Relaxed structures: TiGeSi

In TiGeSi, one Ge atom in 12 was replaced by Al, Zn or Ga. All runs used one cell of 36 atoms, in which the atoms and the lattice relaxed.

Al substituting for Ge in TiGeSi (F222), 1 in 12, relaxed in PBE:
36
Lattice="0 8.4594 0 7.3991 0 4.365 7.3945 0 -4.3571" pbc="T T T"
Si 8.639 0.659 -2.162
Ti 6.163 2.104 -2.177
Ti 11.093 2.128 -2.17
Si 3.708 3.523 -2.169
Si 8.618 3.523 -2.185
Si 6.163 4.954 -2.177
Si 11.069 4.953 -2.158
Ti 8.607 6.332 -2.222
Si 6.163 7.735 -2.177
Si 11.07 7.748 -2.158
Ti 3.718 6.332 -2.133
Ti 2.466 0.001 0.001
Ti 7.375 0.019 0.005
Ti 12.35 0.019 0.005
Ge 0.005 1.402 0
Ge 4.926 1.402 0.002
Ge 9.862 1.367 0.005
Ge 2.466 2.831 0.001
Ge 7.392 2.838 0
Ge 12.332 2.838 0.011
Ti 4.934 4.242 0.01
Ti 9.862 4.169 0.005
Ge 2.466 5.637 0.001
Ge 7.462 5.671 0.001
Ge 12.263 5.671 0.009
Ge 4.938 7.066 0.026
Al 9.862 7.062 0.005
Si 6.165 0.701 2.184
Si 11.085 0.659 2.172
Ti 8.632 2.128 2.181
Si 6.165 3.528 2.184
Si 8.655 4.953 2.169
Ti 6.165 6.328 2.184
Si 8.655 7.748 2.168
Ge 7.392 7.066 4.342
Ti 7.396 4.242 4.357

Zn substituting for Ge in TiGeSi (F222), 1 in 12, relaxed in PBE:
36
Lattice="0 8.4606 0 7.4036 0 4.3636 7.3996 0 -4.3569" pbc="T T T"
Si 8.647 0.658 -2.162
Ti 6.167 2.103 -2.177
Ti 11.101 2.124 -2.165
Si 3.711 3.527 -2.171
Si 8.623 3.527 -2.184
Si 11.074 4.949 -2.162
Si 6.167 4.964 -2.177
Ti 8.611 6.334 -2.23
Si 6.167 7.731 -2.177
Ti 3.723 6.334 -2.125
Si 11.064 7.738 -2.148
Ti 7.373 0.025 0.003
Ti 12.365 0.025 0.006
Ge 9.869 1.344 0.005
Ge 0.01 1.404 0
Ge 4.924 1.404 0.003
Ge 2.467 2.826 0.001
Ge 7.397 2.84 -0.001
Ge 12.34 2.84 0.011
Ti 4.938 4.245 0.008
Ti 9.869 4.165 0.005
Ge 2.467 5.64 0.001
Ge 7.497 5.689 0.008
Ge 12.241 5.689 0.001
Ge 4.941 7.069 0.032
Zn 9.869 7.071 0.005
Ti 2.467 8.455 0.001
Si 6.169 0.698 2.183
Si 11.091 0.658 2.171
Ti 8.637 2.124 2.174
Si 6.169 3.535 2.183
Si 8.663 4.949 2.171
Ti 6.169 6.325 2.183
Si 8.674 7.738 2.157
Ge 7.397 7.069 4.334
Ti 7.4 4.245 4.357

Ga substituting for Ge in TiGeSi (F222), 1 in 12, relaxed in PBE:
36
Lattice="0 8.4653 0 7.4017 0 4.3608 7.3986 0 -4.3556" pbc="T T T"
Si 8.639 0.677 -2.167
Ti 6.166 2.11 -2.177
Ti 11.099 2.124 -2.17
Si 3.705 3.528 -2.173
Si 8.627 3.528 -2.181
Si 11.084 4.949 -2.165
Si 6.166 4.954 -2.177
Ti 8.618 6.342 -2.209
Si 6.166 7.745 -2.177
Si 11.083 7.754 -2.163
Ti 3.714 6.342 -2.145
Ti 7.381 0.015 0.003
Ti 12.353 0.015 0.004
Ge 0.005 1.403 0
Ge 4.928 1.403 0.001
Ge 9.867 1.377 0.003
Ge 2.467 2.831 0.001
Ge 7.397 2.837 -0.001
Ge 12.336 2.837 0.008
Ti 4.935 4.241 0.006
Ti 9.867 4.188 0.003
Ge 2.467 5.64 0.001
Ge 7.444 5.661 0.001
Ge 12.289 5.661 0.006
Ge 4.938 7.069 0.019
Ga 9.867 7.059 0.003
Ti 2.467 8.464 0.001
Si 6.168 0.703 2.181
Si 11.094 0.677 2.174
Ti 8.635 2.124 2.177
Si 6.168 3.532 2.181
Si 8.65 4.949 2.172
Ti 6.168 6.339 2.181
Si 8.651 7.754 2.17
Ge 7.397 7.069 4.344
Ti 7.4 4.241 4.357
